LaY5Bi6 (C2/m)

The starting structure is a calculated one from the Alexandria database (agm003675783).

r2SCAN: meta-GGA DFT (our DFT code), gave the structure
PBEsol: plane-wave DFT (our DFT code), relaxed for itself
PET-OMAD-S: machine-learned potential, relaxed for itself
HISS: hybrid DFT (our DFT code), at the r2SCAN geometry

Computing times, on virtual CPUs of a shared AMD EPYC server
Method | k-points | One run
r2SCAN (our DFT code) | 5×5×5 | 61 s on 2 CPUs
r2SCAN (VASP) | 5×5×5 | not given
PBEsol (our DFT code) | 5×5×5 | 82 s on 1 CPU
r2SCAN+SOC (our DFT code) | 5×5×5 | 1.7 min on 6 CPUs
HSE06 (our DFT code) | 5×5×5 | 3.2 min on 12 CPUs
HISS (our DFT code) | 5×5×5 | 2.5 min on 12 CPUs
PET-OMAD-S | n/a | under 1 s on 1 CPU
One run is the wall time to compute the 12-atom cell from scratch, at fixed geometry with those k-points, plus any analysis of its bands, orbitals and charges, which differs between methods.

HISS tends to make a metal's bands too wide and its moments too large, so a GGA is often nearer to measurement. HISS is a doubly range-separated hybrid on PBE, with exact exchange only at middle range. The density of states is a broadened average over interpolated bands, and can be 20% or more from the value at the Fermi level itself.

{"space_group": "C2/m (No. 12)", "abc_angstrom": [7.816, 13.536, 7.82], "angles": [90, 109.48, 90], "sites": [["Y", "2d", 0, 0.5, 0.5], ["Y", "4g", 0, 0.3325, 0], ["Y", "4h", 0, 0.164, 0.5], ["La", "2a", 0, 0, 0], ["Bi", "4i", 0.7434, 0, 0.2526], ["Bi", "8j", 0.2554, 0.1702, 0.2551]]}

Property | r2SCAN | PBEsol | PET-OMAD-S | HISS
Formation energy (eV/atom) | −1.166 | −0.975 | −0.947 | n/a
Volume per atom (Å³) | 32.50 | 31.17 | 31.26 | n/a
Bulk modulus (GPa) | n/a | 58 | 53 | n/a
Density of states within 0.4 eV of E_F (states/eV per atom) | 0.13 | 0.18 | n/a | 0.08
Shear modulus (GPa) | n/a | 32 | 27 | n/a
Debye temperature from elasticity (K) | n/a | 207 | 192 | n/a
Highest phonon at Γ (cm⁻¹) | n/a | 164 | 157 | n/a

It has no band gap in r2SCAN, and the states at the Fermi level are mainly Y d and Bi p. It has none in HSE06 or HISS either.

At 0 K, PBEsol finds no imaginary vibration at the zone centre.